Relaxed structures: CdSn3Se4

In CdSn3Se4, every Se atom was replaced by S or Te. Each began in the structure of CdSn3Se4, and the atoms and the lattice relaxed within its symmetry.

CdSn3S4 (R-3m), relaxed in r2SCAN (VASP):
{"group": "R-3m", "cell": {"a": 4.061, "c": 79.013}, "sites": [["Cd", "6c", 0, 0, 0.0618], ["S", "3a", 0, 0, 0], ["S", "3b", 0, 0, 0.5], ["S", "6c", 0, 0, 0.1238], ["S", "6c", 0, 0, 0.2526], ["S", "6c", 0, 0, 0.3764], ["Sn", "6c", 0, 0, 0.1882], ["Sn", "6c", 0, 0, 0.3119], ["Sn", "6c", 0, 0, 0.4356]]}

CdSn3S4 (R-3m), relaxed in PBEsol (VASP):
{"group": "R-3m", "cell": {"a": 4.023, "c": 77.863}, "sites": [["Cd", "6c", 0, 0, 0.0618], ["S", "3a", 0, 0, 0], ["S", "3b", 0, 0, 0.5], ["S", "6c", 0, 0, 0.1237], ["S", "6c", 0, 0, 0.2527], ["S", "6c", 0, 0, 0.3765], ["Sn", "6c", 0, 0, 0.1882], ["Sn", "6c", 0, 0, 0.3119], ["Sn", "6c", 0, 0, 0.4356]]}

CdSn3Te4 (R-3m), relaxed in r2SCAN (VASP):
{"group": "R-3m", "cell": {"a": 4.467, "c": 86.744}, "sites": [["Cd", "6c", 0, 0, 0.0619], ["Sn", "6c", 0, 0, 0.1881], ["Sn", "6c", 0, 0, 0.3122], ["Sn", "6c", 0, 0, 0.436], ["Te", "3a", 0, 0, 0], ["Te", "3b", 0, 0, 0.5], ["Te", "6c", 0, 0, 0.1242], ["Te", "6c", 0, 0, 0.2519], ["Te", "6c", 0, 0, 0.3761]]}

CdSn3Te4 (R-3m), relaxed in PBEsol (VASP):
{"group": "R-3m", "cell": {"a": 4.415, "c": 85.412}, "sites": [["Cd", "6c", 0, 0, 0.0619], ["Sn", "6c", 0, 0, 0.1881], ["Sn", "6c", 0, 0, 0.3122], ["Sn", "6c", 0, 0, 0.4359], ["Te", "3a", 0, 0, 0], ["Te", "3b", 0, 0, 0.5], ["Te", "6c", 0, 0, 0.1241], ["Te", "6c", 0, 0, 0.2521], ["Te", "6c", 0, 0, 0.3762]]}

CdSn3S4 (R-3m), held on the lattice of CdSn3Se4, relaxed in r2SCAN (VASP):
{"group": "R-3m", "cell": {"a": 4.216, "c": 81.829}, "sites": [["Cd", "6c", 0, 0, 0.0618], ["S", "3a", 0, 0, 0], ["S", "3b", 0, 0, 0.5], ["S", "6c", 0, 0, 0.1237], ["S", "6c", 0, 0, 0.2527], ["S", "6c", 0, 0, 0.3765], ["Sn", "6c", 0, 0, 0.1882], ["Sn", "6c", 0, 0, 0.3119], ["Sn", "6c", 0, 0, 0.4355]]}

CdSn3S4 (R-3m), held on the lattice of CdSn3Se4, relaxed in PBEsol (VASP):
{"group": "R-3m", "cell": {"a": 4.177, "c": 80.601}, "sites": [["Cd", "6c", 0, 0, 0.4382], ["S", "3a", 0, 0, 0], ["S", "3b", 0, 0, 0.5], ["S", "6c", 0, 0, 0.1235], ["S", "6c", 0, 0, 0.2472], ["S", "6c", 0, 0, 0.3763], ["Sn", "6c", 0, 0, 0.0645], ["Sn", "6c", 0, 0, 0.1881], ["Sn", "6c", 0, 0, 0.3118]]}
